Computed properties of In2Cu2BiSb (P-4m2)

This crystal was modelled from InNiSb (F-43m) by replacing Ni by Cu, then replacing 50% of the Sb by Bi in an ordered pattern.

We optimised the atoms and lattice with plane-wave r2SCAN in VASP, keeping the symmetry. We then ran the hybrid HSE06 (VASP) on the result. For comparison we relaxed it with PBEsol (GPAW) and the machine-learned potential PET-MAD-S 1.6.

Computing times, on virtual CPUs of a shared AMD EPYC server
Method | k-points | One run
r2SCAN (VASP) | 8×8×6 | not given
r2SCAN (GPAW) | 8×8×6 | 2.4 min on 8 CPUs
PBEsol (GPAW) | 8×8×6 | 3 min on 2 CPUs
SCAN (GPAW) | 8×8×6 | 2.8 min on 8 CPUs
MS-B86bl (VASP) | 8×8×6 | not given
HSE06 (VASP) | 8×8×6 | not given
sX-LDA (VASP) | 8×8×6 | not given
PET-MAD-S 1.6 | n/a | under 1 s on 1 CPU
One run is the wall time to compute the 6-atom cell from scratch, at fixed geometry with those k-points, plus any analysis of its bands, orbitals and charges, which differs between methods. HSE06 (VASP) takes its exact exchange from every second k-point along each axis. sX-LDA (VASP) takes its exact exchange from every second k-point along each axis.

HSE06 tends to make a metal's bands too wide and its moments too large, so a GGA is often nearer to measurement. The density of states is a broadened average over interpolated bands, and can be 20% or more from the value at the Fermi level itself. The k-mesh alone can make changes of about 3% in the density of states, so its trend here is hardly resolved. A review of the runs doubts the density of states, as the k-mesh, or the interpolation on it, may be too coarse.

Formation energy (eV/atom): r2SCAN gives 0.051, PBEsol gives 0.045, PET-MAD-S 1.6 gives 0.033
Volume per atom (Å³): r2SCAN gives 22.95, PBEsol gives 22.35, PET-MAD-S 1.6 gives 22.93
Density of states at E_F (states/eV per atom): r2SCAN gives 0.47, HSE06 gives 0.38, PBEsol gives 0.51
Highest phonon at Γ (cm⁻¹): PET-MAD-S 1.6 gives 143

It has no band gap in r2SCAN. It has none in HSE06 or sX-LDA either. With 11×11×8 k-points in place of 8×8×6, r2SCAN gives a density of states at E_F of 0.41 states/eV per atom.

At 0 K, local-orbital LDA in the program SIESTA finds no imaginary vibration at the zone centre, though PET-MAD-S 1.6 finds almost no stiffness against one strain. In r2SCAN it is unstable against its elements.

Tetragonal, P-4m2 (No. 115), with a = 4.608 Å, c = 6.485 Å
Cu 2g (0, 1/2, 0.236)
In 1c (1/2, 1/2, 1/2), 1a (0, 0, 0)
Sb 1b (1/2, 1/2, 0)
Bi 1d (0, 0, 1/2)